Relaxed structures: Pb6SnTe7

In Pb6SnTe7, every Te atom was replaced by S or Se. Each began in the structure of Pb6SnTe7, and the atoms and the lattice relaxed within its symmetry.

Pb6SnTe7 (R-3m), relaxed in PBEsol:
{"group": "R-3m", "cell": {"a": 4.539, "c": 77.891}, "sites": [["Pb", "6c", 0, 0, 0.0719], ["Pb", "6c", 0, 0, 0.2134], ["Pb", "6c", 0, 0, 0.3573], ["Sn", "3b", 0, 0, 0.5], ["Te", "3a", 0, 0, 0], ["Te", "6c", 0, 0, 0.1441], ["Te", "6c", 0, 0, 0.2854], ["Te", "6c", 0, 0, 0.4293]]}

Pb6SnTe7 (R-3m), relaxed in r2SCAN:
{"group": "R-3m", "cell": {"a": 4.604, "c": 78.979}, "sites": [["Pb", "6c", 0, 0, 0.0719], ["Pb", "6c", 0, 0, 0.2134], ["Pb", "6c", 0, 0, 0.3573], ["Sn", "3b", 0, 0, 0.5], ["Te", "3a", 0, 0, 0], ["Te", "6c", 0, 0, 0.144], ["Te", "6c", 0, 0, 0.2854], ["Te", "6c", 0, 0, 0.4293]]}

Pb6SnS7 (R-3m), relaxed in HSE06:
{"group": "R-3m", "cell": {"a": 4.205, "c": 72.101}, "sites": [["Pb", "6c", 0, 0, 0.0719], ["Pb", "6c", 0, 0, 0.2134], ["Pb", "6c", 0, 0, 0.3573], ["S", "3a", 0, 0, 0], ["S", "6c", 0, 0, 0.144], ["S", "6c", 0, 0, 0.2854], ["S", "6c", 0, 0, 0.4293], ["Sn", "3b", 0, 0, 0.5]]}

Pb6SnS7 (R-3m), relaxed in PBEsol:
{"group": "R-3m", "cell": {"a": 4.157, "c": 71.289}, "sites": [["Pb", "6c", 0, 0, 0.072], ["Pb", "6c", 0, 0, 0.2134], ["Pb", "6c", 0, 0, 0.3573], ["S", "3a", 0, 0, 0], ["S", "6c", 0, 0, 0.1442], ["S", "6c", 0, 0, 0.2853], ["S", "6c", 0, 0, 0.4294], ["Sn", "3b", 0, 0, 0.5]]}

Pb6SnS7 (R-3m), relaxed in r2SCAN:
{"group": "R-3m", "cell": {"a": 4.208, "c": 72.167}, "sites": [["Pb", "6c", 0, 0, 0.072], ["Pb", "6c", 0, 0, 0.2134], ["Pb", "6c", 0, 0, 0.3573], ["S", "3a", 0, 0, 0], ["S", "6c", 0, 0, 0.1441], ["S", "6c", 0, 0, 0.2853], ["S", "6c", 0, 0, 0.4293], ["Sn", "3b", 0, 0, 0.5]]}

Pb6SnSe7 (R-3m), relaxed in PBEsol:
{"group": "R-3m", "cell": {"a": 4.298, "c": 73.74}, "sites": [["Pb", "6c", 0, 0, 0.0719], ["Pb", "6c", 0, 0, 0.2134], ["Pb", "6c", 0, 0, 0.3573], ["Se", "3a", 0, 0, 0], ["Se", "6c", 0, 0, 0.1441], ["Se", "6c", 0, 0, 0.2854], ["Se", "6c", 0, 0, 0.4293], ["Sn", "3b", 0, 0, 0.5]]}

Pb6SnSe7 (R-3m), relaxed in r2SCAN:
{"group": "R-3m", "cell": {"a": 4.353, "c": 74.644}, "sites": [["Pb", "6c", 0, 0, 0.0719], ["Pb", "6c", 0, 0, 0.2134], ["Pb", "6c", 0, 0, 0.3573], ["Se", "3a", 0, 0, 0], ["Se", "6c", 0, 0, 0.144], ["Se", "6c", 0, 0, 0.2854], ["Se", "6c", 0, 0, 0.4293], ["Sn", "3b", 0, 0, 0.5]]}
